Relaxed structures: MgCdZn6Se8

One point defect at a time was put into MgCdZn6Se8: Zn vacancy (site 1 of 2); Se vacancy (next to 1 Cd and 3 Zn). The perfect cell has 32 atoms. Its lattice was held, and the atoms relaxed.

MgCdZn6Se8 (P-4m2), relaxed in r2SCAN (VASP):
{"group": "P-4m2", "cell": {"a": 8.143, "c": 5.758}, "sites": [["Cd", "1a", 0, 0, 0], ["Mg", "1b", 0.5, 0.5, 0], ["Se", "4j", 0, 0.2623, 0.2637], ["Se", "4k", 0.2446, 0.5, 0.7461], ["Zn", "2g", 0, 0.5, 0.9989], ["Zn", "4i", 0.2521, 0.2521, 0.5]]}

MgCdZn6Se8 (P-4m2), relaxed in PBEsol (VASP):
{"group": "P-4m2", "cell": {"a": 8.11, "c": 5.725}, "sites": [["Cd", "1a", 0, 0, 0], ["Mg", "1b", 0.5, 0.5, 0], ["Se", "4j", 0, 0.2619, 0.263], ["Se", "4k", 0.2435, 0.5, 0.7447], ["Zn", "2g", 0, 0.5, 0.9992], ["Zn", "4i", 0.2515, 0.2515, 0.5]]}

A neutral Zn vacancy (site 1 of 2) in MgCdZn6Se8 (P-4m2), 32-atom cell, spin-polarized, relaxed in r2SCAN (VASP):
{"group": "Fmm2", "cell": {"a": 16.287, "b": 16.287, "c": 11.516}, "sites": [["Cd", "8c", 0, 0.241, 0.252], ["Mg", "8d", 0.2432, 0, 0.247], ["Se", "8c", 0, 0.1103, 0.3846], ["Se", "8c", 0, 0.1224, 0.8784], ["Se", "8d", 0.1164, 0, 0.1202], ["Se", "8d", 0.1242, 0, 0.627], ["Se", "16e", 0.1306, 0.2482, 0.1176], ["Se", "16e", 0.2478, 0.1277, 0.3766], ["Zn", "4a", 0, 0, 0.7508], ["Zn", "8b", 0.25, 0.25, 0.2506], ["Zn", "16e", 0.1235, 0.1238, 0.5021], ["Zn", "16e", 0.1268, 0.1203, 0.9986]]}

A neutral Zn vacancy (site 1 of 2) in MgCdZn6Se8 (P-4m2), 32-atom cell, spin-polarized, relaxed in PBEsol (VASP):
{"group": "Fmm2", "cell": {"a": 16.221, "b": 16.221, "c": 11.451}, "sites": [["Cd", "8c", 0, 0.2412, 0.2533], ["Mg", "8d", 0.2424, 0, 0.2462], ["Se", "8c", 0, 0.1084, 0.3807], ["Se", "8c", 0, 0.1223, 0.8785], ["Se", "8d", 0.1123, 0, 0.1225], ["Se", "8d", 0.1238, 0, 0.6256], ["Se", "16e", 0.1302, 0.2482, 0.118], ["Se", "16e", 0.248, 0.128, 0.3778], ["Zn", "4a", 0, 0, 0.7501], ["Zn", "8b", 0.25, 0.25, 0.2505], ["Zn", "16e", 0.1221, 0.1242, 0.5009], ["Zn", "16e", 0.1265, 0.12, 0.9997]]}

A neutral Se vacancy (next to 1 Cd and 3 Zn) in MgCdZn6Se8 (P-4m2), 32-atom cell, relaxed in r2SCAN (VASP):
31
Lattice="8.1434 0 5.7582 0 8.1434 5.7582 0 -8.1434 5.7582" pbc="T T T"
Zn 1.967 -2.1 2.969
Se 0 -6.005 4.281
Se 0 5.813 4.31
Se 0 -1.881 4.404
Se 4.099 1.969 4.373
Cd 0 0.94 5.373
Zn 0 -3.988 5.724
Zn 0 3.626 5.687
Cd 0 8.063 5.704
Mg 4.107 -4.041 5.801
Zn 3.986 -0.067 5.826
Mg 4.037 4.102 5.801
Se 1.985 -0.003 7.22
Se 1.977 -4.086 7.253
Se 6.015 -0.065 7.278
Se 1.961 4.046 7.264
Se 6.167 4.057 7.253
Se 2.128 8.078 7.278
Zn 2.379 -6.136 8.459
Zn 5.764 2.008 8.459
Zn 2.038 1.996 8.635
Zn 6.177 -2.1 8.728
Zn 2 -2.01 8.655
Se 4.067 -1.996 10.049
Se 4.077 6.148 10.049
Se 4.044 1.969 10.131
Zn 4.157 -0.067 11.584
Se 6.159 -0.003 12.978
Se 6.182 4.046 13.023
Zn 6.144 -2.01 14.414
Zn 6.106 1.996 14.393

A neutral Se vacancy (next to 1 Cd and 3 Zn) in MgCdZn6Se8 (P-4m2), 32-atom cell, relaxed in PBEsol (VASP):
31
Lattice="8.1105 0 5.7253 0 8.1105 5.7253 0 -8.1105 5.7253" pbc="T T T"
Zn 1.953 -2.088 2.946
Se 0 -5.984 4.255
Se 4.091 1.949 4.347
Se 0 5.8 4.296
Se 0 -1.861 4.388
Cd 0 0.937 5.309
Zn 0 -3.974 5.692
Zn 0 3.63 5.653
Cd 0 8.039 5.681
Mg 4.084 -4.025 5.772
Zn 3.969 -0.069 5.795
Mg 4.027 4.086 5.772
Se 1.953 -4.07 7.226
Se 5.991 -0.067 7.236
Se 1.953 -0.004 7.155
Se 1.939 4.023 7.224
Se 6.158 4.04 7.226
Se 2.119 8.044 7.236
Zn 2.331 -6.115 8.447
Zn 5.779 1.996 8.447
Zn 1.984 -1.997 8.602
Zn 2.031 1.975 8.581
Zn 6.158 -2.088 8.672
Se 4.05 -1.98 9.977
Se 4.061 6.13 9.977
Se 4.02 1.949 10.072
Zn 4.142 -0.069 11.521
Se 6.157 -0.004 12.881
Se 6.172 4.023 12.95
Zn 6.126 -1.997 14.327
Zn 6.08 1.975 14.306
